Magnetic moments of LuFe6Sn6 (P6/mmm)

The starting structure is Materials Project mp-1104975.

VASP relaxed the atoms and the lattice in PBE, with PBE PAW potentials (Fe_pv, Sn_d, Lu_3), a 520 eV cutoff, Gaussian smearing of 0.1 eV and 6×6×2 k-points along the computed cell's own vectors. The spins are collinear and spin–orbit coupling is left out, so no moment has an orbital part. An atom's moment is the part within a sphere round it, so the atoms' moments needn't add up to the cell's. In a test, such moments on V to Ni lay typically 0.2 to 0.4 μB from measured ordered moments. In a test, a search of spin orders like the one below ended with antiparallel spins for three in four known antiferromagnets, and with parallel ones for seven in eight ferromagnets.

Computing times, on virtual CPUs of a shared Intel Xeon server
Method | k-points | Work | Runs | Total CPU time
PBE (VASP) | 6×6×2 | 1 cell of 26 atoms, relaxed | 7 | 6.4 h
A total includes any relaxation, mostly from another method's geometry, and further runs for band edges, spin states, other properties or references, whose cells and meshes can differ.

The PBE formation energy is against the pure elements, each relaxed by the same method, and has no fitted corrections. In a test on known compounds, such values lay typically 0.05 eV per atom from measured enthalpies, and over 0.18 in one case of ten. It doesn't show whether the crystal is stable against other compounds.

The crystal is hexagonal (P6/mmm). Its 26-atom cell in JSON:
{"lattice_angstrom": [[5.4006, 0.0, 0.0], [-2.7003, 4.6771, 0.0], [0.0, 0.0, 17.8533]], "species": ["Fe", "Fe", "Fe", "Fe", "Fe", "Fe", "Fe", "Fe", "Fe", "Fe", "Fe", "Fe", "Sn", "Sn", "Sn", "Sn", "Sn", "Sn", "Sn", "Sn", "Sn", "Sn", "Sn", "Sn", "Lu", "Lu"], "fractional": [[0.5, 0.0, 0.3765], [0.0, 0.5, 0.3765], [0.5, 0.5, 0.3765], [0.5, 0.0, 0.1235], [0.0, 0.5, 0.1235], [0.5, 0.5, 0.1235], [0.5, 0.0, 0.8765], [0.0, 0.5, 0.8765], [0.5, 0.5, 0.8765], [0.5, 0.0, 0.6235], [0.0, 0.5, 0.6235], [0.5, 0.5, 0.6235], [0.3333, 0.6667, 0.0], [0.6667, 0.3333, 0.0], [0.3333, 0.6667, 0.25], [0.6667, 0.3333, 0.25], [0.0, 0.0, 0.3327], [0.0, 0.0, 0.1673], [0.3333, 0.6667, 0.5], [0.6667, 0.3333, 0.5], [0.3333, 0.6667, 0.75], [0.6667, 0.3333, 0.75], [0.0, 0.0, 0.8327], [0.0, 0.0, 0.6673], [0.0, 0.0, 0.0], [0.0, 0.0, 0.5]]}

Spin moments in μB, in the same order of atoms:
PBE: 2.30 2.30 2.30 −2.30 −2.30 −2.30 −2.30 −2.30 −2.30 2.30 2.30 2.30 0.08 0.08 0.00 0.00 −0.05 0.05 −0.08 −0.08 0.00 0.00 0.05 −0.05 0.08 −0.08

Net spin moment of the 26-atom cell: PBE gives 0.00 μB
Formation energy: PBE gives −0.094 eV/atom
Volume: PBE gives 17.34 Å³ per atom

In PBE the state given has antiparallel spins that cancel, and no gap or one of under 0.1 eV. Its spins started with sizes of 3 μB on Fe. The cell was doubled to hold this order. The crystal was first relaxed from a start with parallel spins, and two other patterns of signs were then tried at that geometry. The lower lay 1 meV per atom of Fe below the first state, so it was relaxed in its turn and is the one given. The first had parallel spins, with a net moment of 24.90 μB for this cell. So small a difference leaves the true order open. The relaxation kept the symmetry of the atoms and their starting spins. Any distortions of under 0.02 Å were then averaged out.